Relaxed structures: Rb2ZnGe

Films of Rb2ZnGe with (010) faces were cut to different thicknesses. Each has the bulk's composition, and bare surfaces. Indices refer to the conventional cell of the ordered crystal (Cmcm). The in-plane lattice was held at the bulk's, and all atoms relaxed.

The (010) surface of Rb2ZnGe (Cmcm), 7.8 Å film, relaxed in r2SCAN:
16
Lattice="6.3873 0 0 0 10.9691 0 0 0 20.5355" pbc="T T F"
Rb 4.79 2.474 6.457
Rb 4.79 8.495 6.457
Ge 4.79 5.485 8.002
Ge 4.79 0 9.017
Rb 1.597 2.331 9.032
Rb 1.597 8.639 9.032
Zn 0.113 5.485 9.645
Zn 3.081 5.485 9.645
Zn 3.307 0 10.891
Zn 6.274 0 10.891
Rb 4.79 3.154 11.503
Ge 1.597 5.485 11.518
Rb 4.79 7.815 11.503
Ge 1.597 0 12.533
Rb 1.597 3.011 14.079
Rb 1.597 7.959 14.079

The (010) surface of Rb2ZnGe (Cmcm), 7.8 Å film, relaxed in PBEsol:
16
Lattice="6.3112 0 0 0 10.8372 0 0 0 20.5355" pbc="T T F"
Rb 4.733 2.387 6.501
Rb 4.733 8.45 6.501
Ge 4.733 5.419 7.869
Ge 4.733 0 9.11
Rb 1.578 2.228 9.098
Rb 1.578 8.609 9.098
Zn 0.136 5.419 9.509
Zn 3.019 5.419 9.509
Zn 3.292 0 11.027
Zn 6.175 0 11.027
Rb 4.733 3.19 11.438
Ge 1.578 5.419 11.426
Rb 4.733 7.647 11.438
Ge 1.578 0 12.666
Rb 1.578 3.031 14.034
Rb 1.578 7.806 14.034

The (010) surface of Rb2ZnGe (Cmcm), 11.8 Å film, relaxed in r2SCAN:
24
Lattice="6.3873 0 0 0 10.9691 0 0 0 24.4564" pbc="T T F"
Rb 4.79 2.292 6.317
Rb 4.79 8.677 6.317
Ge 4.79 5.485 6.794
Zn 0.126 5.485 8.419
Zn 3.068 5.485 8.419
Rb 1.597 1.964 9.479
Rb 1.597 9.006 9.479
Ge 1.597 5.485 10.292
Ge 4.79 0 10.404
Rb 4.79 3.671 10.999
Rb 4.79 7.298 10.999
Zn 0 0 12.228
Zn 3.194 0 12.228
Rb 1.597 3.671 13.458
Rb 1.597 7.298 13.458
Ge 1.597 0 14.053
Ge 4.79 5.485 14.164
Rb 4.79 1.964 14.977
Rb 4.79 9.006 14.977
Zn 3.319 5.485 16.038
Zn 6.261 5.485 16.038
Ge 1.597 5.485 17.662
Rb 1.597 2.292 18.139
Rb 1.597 8.677 18.139

The (010) surface of Rb2ZnGe (Cmcm), 11.8 Å film, relaxed in PBEsol:
24
Lattice="6.3112 0 0 0 10.8372 0 0 0 24.4564" pbc="T T F"
Rb 4.733 2.243 6.43
Rb 4.733 8.594 6.43
Ge 4.733 5.419 6.835
Zn 0.154 5.419 8.448
Zn 3.001 5.419 8.448
Rb 1.578 1.944 9.504
Rb 1.578 8.893 9.504
Ge 4.733 0 10.381
Ge 1.578 5.419 10.367
Rb 4.733 3.611 11
Rb 4.733 7.226 11
Zn 0 0 12.228
Zn 3.156 0 12.228
Rb 1.578 3.611 13.457
Rb 1.578 7.226 13.457
Ge 1.578 0 14.075
Ge 4.733 5.419 14.089
Rb 4.733 1.944 14.953
Rb 4.733 8.893 14.953
Zn 3.31 5.419 16.008
Zn 6.157 5.419 16.008
Ge 1.578 5.419 17.621
Rb 1.578 2.243 18.026
Rb 1.578 8.594 18.026

The (010) surface of Rb2ZnGe (Cmcm), 15.7 Å film, relaxed in r2SCAN:
32
Lattice="6.3873 0 0 0 10.9691 0 0 0 28.3772" pbc="T T F"
Rb 4.79 2.242 6.574
Rb 4.79 8.727 6.574
Ge 4.79 5.485 7.022
Zn 0.114 5.485 8.655
Zn 3.08 5.485 8.655
Rb 1.597 2.041 9.371
Rb 1.597 8.928 9.371
Ge 4.79 0 9.962
Ge 1.597 5.485 10.526
Rb 4.79 3.613 11.137
Rb 4.79 7.356 11.137
Zn 3.253 0 11.83
Zn 6.328 0 11.83
Ge 1.597 0 13.587
Rb 1.597 3.703 13.578
Rb 1.597 7.266 13.578
Rb 4.79 1.781 14.799
Ge 4.79 5.485 14.791
Rb 4.79 9.188 14.799
Zn 0.06 5.485 16.547
Zn 3.134 5.485 16.547
Rb 1.597 1.871 17.241
Rb 1.597 9.098 17.241
Ge 4.79 0 17.851
Ge 1.597 5.485 18.415
Rb 4.79 3.443 19.006
Rb 4.79 7.526 19.006
Zn 3.307 0 19.722
Zn 6.274 0 19.722
Ge 1.597 0 21.355
Rb 1.597 3.242 21.804
Rb 1.597 7.727 21.804

The (010) surface of Rb2ZnGe (Cmcm), 15.7 Å film, relaxed in PBEsol:
32
Lattice="6.3112 0 0 0 10.8372 0 0 0 28.3772" pbc="T T F"
Rb 4.733 2.207 6.651
Rb 4.733 8.63 6.651
Ge 4.733 5.419 7.009
Zn 0.115 5.419 8.667
Zn 3.041 5.419 8.667
Rb 1.578 2.013 9.425
Rb 1.578 8.824 9.425
Ge 4.733 0 9.981
Ge 1.578 5.419 10.563
Rb 4.733 3.567 11.144
Rb 4.733 7.27 11.144
Zn 3.22 0 11.875
Zn 6.247 0 11.875
Ge 1.578 0 13.647
Rb 1.578 3.644 13.566
Rb 1.578 7.193 13.566
Ge 4.733 5.419 14.73
Rb 4.733 1.775 14.811
Rb 4.733 9.063 14.811
Zn 0.065 5.419 16.502
Zn 3.091 5.419 16.502
Rb 1.578 1.851 17.233
Rb 1.578 8.986 17.233
Ge 4.733 0 17.815
Ge 1.578 5.419 18.396
Rb 4.733 3.406 18.952
Rb 4.733 7.431 18.952
Zn 3.27 0 19.71
Zn 6.196 0 19.71
Ge 1.578 0 21.368
Rb 1.578 3.212 21.726
Rb 1.578 7.626 21.726

The (010) surface of Rb2ZnGe (Cmcm), 19.6 Å film, relaxed in r2SCAN:
40
Lattice="6.3873 0 0 0 10.9691 0 0 0 32.2981" pbc="T T F"
Rb 4.79 2.259 6.47
Rb 4.79 8.711 6.47
Ge 4.79 5.485 6.845
Zn 0.111 5.485 8.482
Zn 3.082 5.485 8.482
Rb 1.597 1.994 9.409
Rb 1.597 8.975 9.409
Ge 4.79 0 10.18
Ge 1.597 5.485 10.347
Rb 4.79 3.655 11.053
Rb 4.79 7.315 11.053
Zn 3.23 0 12.032
Zn 6.351 0 12.032
Rb 1.597 3.675 13.425
Rb 1.597 7.294 13.425
Ge 1.597 0 13.82
Ge 4.79 5.485 14.37
Rb 4.79 1.831 14.944
Rb 4.79 9.138 14.944
Zn 0 5.485 16.149
Zn 3.194 5.485 16.149
Rb 1.597 1.831 17.354
Rb 1.597 9.138 17.354
Ge 1.597 5.485 17.928
Ge 4.79 0 18.478
Rb 4.79 3.675 18.873
Rb 4.79 7.294 18.873
Zn 0.036 0 20.266
Zn 3.157 0 20.266
Rb 1.597 3.655 21.245
Rb 1.597 7.315 21.245
Ge 4.79 5.485 21.951
Ge 1.597 0 22.118
Rb 4.79 1.994 22.889
Rb 4.79 8.975 22.889
Zn 3.305 5.485 23.816
Zn 6.276 5.485 23.816
Ge 1.597 5.485 25.453
Rb 1.597 2.259 25.828
Rb 1.597 8.711 25.828

The (010) surface of Rb2ZnGe (Cmcm), 19.6 Å film, relaxed in PBEsol:
40
Lattice="6.3112 0 0 0 10.8372 0 0 0 32.2981" pbc="T T F"
Rb 4.733 2.221 6.592
Rb 4.733 8.616 6.592
Ge 4.733 5.419 6.867
Zn 0.111 5.419 8.531
Zn 3.045 5.419 8.531
Rb 1.578 1.974 9.474
Rb 1.578 8.863 9.474
Ge 4.733 0 10.191
Ge 1.578 5.419 10.42
Rb 4.733 3.603 11.088
Rb 4.733 7.235 11.088
Zn 3.197 0 12.07
Zn 6.27 0 12.07
Rb 1.578 3.619 13.448
Rb 1.578 7.218 13.448
Ge 1.578 0 13.873
Ge 4.733 5.419 14.348
Rb 4.733 1.823 14.953
Rb 4.733 9.014 14.953
Zn 0 5.419 16.149
Zn 3.156 5.419 16.149
Rb 1.578 1.823 17.345
Rb 1.578 9.014 17.345
Ge 1.578 5.419 17.95
Ge 4.733 0 18.425
Rb 4.733 3.619 18.85
Rb 4.733 7.218 18.85
Zn 0.041 0 20.228
Zn 3.114 0 20.228
Rb 1.578 3.603 21.21
Rb 1.578 7.235 21.21
Ge 4.733 5.419 21.878
Ge 1.578 0 22.107
Rb 4.733 1.974 22.825
Rb 4.733 8.863 22.825
Zn 3.266 5.419 23.767
Zn 6.2 5.419 23.767
Ge 1.578 5.419 25.431
Rb 1.578 2.221 25.706
Rb 1.578 8.616 25.706
